Relaxed structures: LaNbSi3

Films of LaNbSi3 with (11-20) faces were cut to different thicknesses. Each has the bulk's composition, and bare surfaces. Indices refer to the conventional cell of the ordered crystal (P63/mmc). The in-plane lattice was held at the bulk's, and all atoms relaxed.

LaNbSi3 (P63/mmc), relaxed in PBEsol:
{"group": "P6_3/mmc", "cell": {"a": 6.18, "c": 5.741}, "sites": [["La", "2d", "1/3", "2/3", 0.75], ["Nb", "2a", 0, 0, 0], ["Si", "6h", 0.2033, 0.4067, 0.25]]}

The (11-20) surface of LaNbSi3 (P63/mmc), 6.2 Å film, relaxed in r2SCAN:
20
Lattice="10.7724 0 0 0 5.8384 0 0 0 18.4997" pbc="T T F"
Si 1.144 1.46 6.393
Si 9.628 4.379 6.393
Si 3.274 1.46 7.37
Si 7.498 4.379 7.37
La 9.021 1.46 7.711
La 1.752 4.379 7.711
Nb 5.386 0 7.96
Nb 5.386 2.919 7.96
Si 1.091 1.46 8.765
Si 9.681 4.379 8.765
Si 6.478 1.46 9.735
Si 4.295 4.379 9.735
Nb 0 0 10.54
Nb 0 2.919 10.54
La 3.635 1.46 10.789
La 7.138 4.379 10.789
Si 8.66 1.46 11.13
Si 2.112 4.379 11.13
Si 6.53 1.46 12.107
Si 4.242 4.379 12.107

The (11-20) surface of LaNbSi3 (P63/mmc), 6.2 Å film, relaxed in PBEsol:
20
Lattice="10.7034 0 0 0 5.7412 0 0 0 18.4997" pbc="T T F"
Si 1.01 1.435 6.428
Si 9.693 4.306 6.428
Si 3.197 1.435 7.38
Si 7.506 4.306 7.38
La 8.933 1.435 7.801
La 1.771 4.306 7.801
Nb 5.352 0 7.887
Nb 5.352 2.871 7.887
Si 1.058 1.435 8.808
Si 9.645 4.306 8.808
Si 6.41 1.435 9.691
Si 4.293 4.306 9.691
Nb 0 0 10.613
Nb 0 2.871 10.613
La 3.581 1.435 10.698
La 7.122 4.306 10.698
Si 8.549 1.435 11.12
Si 2.155 4.306 11.12
Si 6.362 1.435 12.071
Si 4.342 4.306 12.071

The (11-20) surface of LaNbSi3 (P63/mmc), 9.3 Å film, relaxed in r2SCAN:
30
Lattice="10.7724 0 0 0 5.8384 0 0 0 21.5895" pbc="T T F"
Si 1.107 1.46 6.498
Si 9.665 4.379 6.498
Si 3.263 1.46 7.42
Si 7.51 4.379 7.42
La 9.011 1.46 7.714
La 1.761 4.379 7.714
Nb 5.386 0 7.885
Nb 5.386 2.919 7.885
Si 1.069 1.46 8.857
Si 9.704 4.379 8.857
Si 6.535 1.46 9.582
Si 4.238 4.379 9.582
Nb 0 0 10.795
La 3.603 1.46 10.795
Si 8.598 1.46 10.795
Nb 0 2.919 10.795
Si 2.174 4.379 10.795
La 7.169 4.379 10.795
Si 6.535 1.46 12.008
Si 4.238 4.379 12.008
Si 1.069 1.46 12.733
Si 9.704 4.379 12.733
Nb 5.386 0 13.704
Nb 5.386 2.919 13.704
La 9.011 1.46 13.875
La 1.761 4.379 13.875
Si 3.263 1.46 14.169
Si 7.51 4.379 14.169
Si 1.107 1.46 15.091
Si 9.665 4.379 15.091

The (11-20) surface of LaNbSi3 (P63/mmc), 9.3 Å film, relaxed in PBEsol:
30
Lattice="10.7034 0 0 0 5.7412 0 0 0 21.5895" pbc="T T F"
Si 0.99 1.435 6.495
Si 9.713 4.306 6.495
Si 3.186 1.435 7.431
Si 7.518 4.306 7.431
Nb 5.352 0 7.818
La 8.931 1.435 7.8
Nb 5.352 2.871 7.818
La 1.773 4.306 7.8
Si 1.067 1.435 8.874
Si 9.636 4.306 8.874
Si 6.42 1.435 9.598
Si 4.283 4.306 9.598
Nb 0 0 10.795
La 3.565 1.435 10.795
Si 8.527 1.435 10.795
Nb 0 2.871 10.795
Si 2.177 4.306 10.795
La 7.138 4.306 10.795
Si 6.42 1.435 11.991
Si 4.283 4.306 11.991
Si 1.067 1.435 12.715
Si 9.636 4.306 12.715
Nb 5.352 0 13.772
La 8.931 1.435 13.789
Nb 5.352 2.871 13.772
La 1.773 4.306 13.789
Si 3.186 1.435 14.159
Si 7.518 4.306 14.159
Si 0.99 1.435 15.095
Si 9.713 4.306 15.095

The (11-20) surface of LaNbSi3 (P63/mmc), 12.4 Å film, relaxed in r2SCAN:
40
Lattice="10.7724 0 0 0 5.8384 0 0 0 24.6793" pbc="T T F"
Si 1.097 1.46 6.454
Si 9.675 4.379 6.454
Si 3.257 1.46 7.388
Si 7.516 4.379 7.388
La 8.986 1.46 7.717
La 1.786 4.379 7.717
Nb 5.386 0 7.883
Nb 5.386 2.919 7.883
Si 1.056 1.46 8.808
Si 9.716 4.379 8.808
Si 6.498 1.46 9.626
Si 4.275 4.379 9.626
Nb 0 0 10.73
Nb 0 2.919 10.73
La 3.615 1.46 10.77
Si 8.585 1.46 10.832
Si 2.188 4.379 10.832
La 7.157 4.379 10.77
Si 6.519 1.46 12.05
Si 4.254 4.379 12.05
Si 1.132 1.46 12.629
Si 9.64 4.379 12.629
Si 3.199 1.46 13.848
Si 7.574 4.379 13.848
Nb 5.386 0 13.949
La 9.002 1.46 13.91
Nb 5.386 2.919 13.949
La 1.771 4.379 13.91
Si 1.111 1.46 15.054
Si 9.661 4.379 15.054
Si 6.442 1.46 15.871
Si 4.33 4.379 15.871
Nb 0 0 16.796
Nb 0 2.919 16.796
La 3.6 1.46 16.962
La 7.173 4.379 16.962
Si 8.643 1.46 17.291
Si 2.129 4.379 17.291
Si 6.484 1.46 18.225
Si 4.289 4.379 18.225

The (11-20) surface of LaNbSi3 (P63/mmc), 12.4 Å film, relaxed in PBEsol:
40
Lattice="10.7034 0 0 0 5.7412 0 0 0 24.6793" pbc="T T F"
Si 1.009 1.435 6.471
Si 9.694 4.306 6.471
Si 3.198 1.435 7.417
Si 7.505 4.306 7.417
La 8.925 1.435 7.797
La 1.779 4.306 7.797
Nb 5.352 0 7.864
Nb 5.352 2.871 7.864
Si 1.056 1.435 8.843
Si 9.648 4.306 8.843
Si 6.434 1.435 9.632
Si 4.269 4.306 9.632
Nb 0 0 10.748
Nb 0 2.871 10.748
La 3.58 1.435 10.777
La 7.124 4.306 10.777
Si 8.535 1.435 10.851
Si 2.168 4.306 10.851
Si 6.457 1.435 12.048
Si 4.246 4.306 12.048
Si 1.106 1.435 12.631
Si 9.598 4.306 12.631
Si 3.183 1.435 13.829
Si 7.52 4.306 13.829
Nb 5.352 0 13.931
La 8.931 1.435 13.903
Nb 5.352 2.871 13.931
La 1.772 4.306 13.903
Si 1.082 1.435 15.047
Si 9.621 4.306 15.047
Si 6.407 1.435 15.837
Si 4.296 4.306 15.837
Nb 0 0 16.815
Nb 0 2.871 16.815
La 3.573 1.435 16.883
La 7.13 4.306 16.883
Si 8.55 1.435 17.262
Si 2.154 4.306 17.262
Si 6.361 1.435 18.208
Si 4.342 4.306 18.208
